Relaxed structures: Si

Films of Si with (10-10) faces were cut to different thicknesses. Hydrogen caps every broken bond. The in-plane lattice was held at the bulk's, and all atoms relaxed.

The (10-10) surface of Si (P63/mmc), 6.7 Å film, hydrogen-capped, relaxed in PBE (Quantum ESPRESSO):
12
Lattice="3.8506 0 0 0 6.3634 0 0 0 20.2113" pbc="T T F"
H 1.925 0.077 6.49
H 1.925 3.105 6.49
Si 1.925 3.589 7.914
Si 1.925 5.956 7.914
Si 0 0.405 8.998
Si 0 2.777 8.998
Si 0 3.586 11.213
Si 0 5.959 11.213
Si 1.925 0.407 12.297
Si 1.925 2.774 12.297
H 1.925 3.259 13.721
H 1.925 6.286 13.721

The (10-10) surface of Si (P63/mmc), 10.0 Å film, hydrogen-capped, relaxed in PBE (Quantum ESPRESSO):
16
Lattice="3.8506 0 0 0 6.3634 0 0 0 23.5453" pbc="T T F"
H 1.925 0.076 6.49
H 1.925 3.105 6.49
Si 1.925 3.589 7.914
Si 1.925 5.956 7.914
Si 0 0.405 8.999
Si 0 2.777 8.999
Si 0 3.582 11.217
Si 0 5.963 11.217
Si 1.925 0.4 12.328
Si 1.925 2.782 12.328
Si 1.925 3.587 14.546
Si 1.925 5.958 14.546
Si 0 0.407 15.631
Si 0 2.774 15.631
H 0 3.258 17.055
H 0 6.287 17.055

The (10-10) surface of Si (P63/mmc), 13.3 Å film, hydrogen-capped, relaxed in PBE (Quantum ESPRESSO):
20
Lattice="3.8506 0 0 0 6.3634 0 0 0 26.8794" pbc="T T F"
H 1.925 0.076 6.49
H 1.925 3.105 6.49
Si 1.925 3.589 7.915
Si 1.925 5.956 7.915
Si 0 0.405 9
Si 0 2.777 9
Si 0 3.582 11.218
Si 0 5.963 11.218
Si 1.925 0.4 12.329
Si 1.925 2.781 12.329
Si 1.925 3.582 14.551
Si 1.925 5.963 14.551
Si 0 0.4 15.661
Si 0 2.781 15.661
Si 0 3.587 17.88
Si 0 5.958 17.88
Si 1.925 0.407 18.965
Si 1.925 2.774 18.965
H 1.925 3.258 20.389
H 1.925 6.287 20.389

The (10-10) surface of Si (P63/mmc), 16.7 Å film, hydrogen-capped, relaxed in PBE (Quantum ESPRESSO):
24
Lattice="3.8506 0 0 0 6.3634 0 0 0 30.2134" pbc="T T F"
H 1.925 0.076 6.49
H 1.925 3.105 6.49
Si 1.925 3.589 7.915
Si 1.925 5.956 7.915
Si 0 0.405 9
Si 0 2.777 9
Si 0 3.582 11.218
Si 0 5.963 11.218
Si 1.925 0.4 12.329
Si 1.925 2.781 12.329
Si 1.925 3.582 14.551
Si 1.925 5.963 14.551
Si 0 0.4 15.662
Si 0 2.781 15.662
Si 0 3.582 17.884
Si 0 5.963 17.884
Si 1.925 0.4 18.995
Si 1.925 2.781 18.995
Si 1.925 3.587 21.214
Si 1.925 5.958 21.214
Si 0 0.407 22.299
Si 0 2.774 22.299
H 0 3.258 23.723
H 0 6.287 23.723
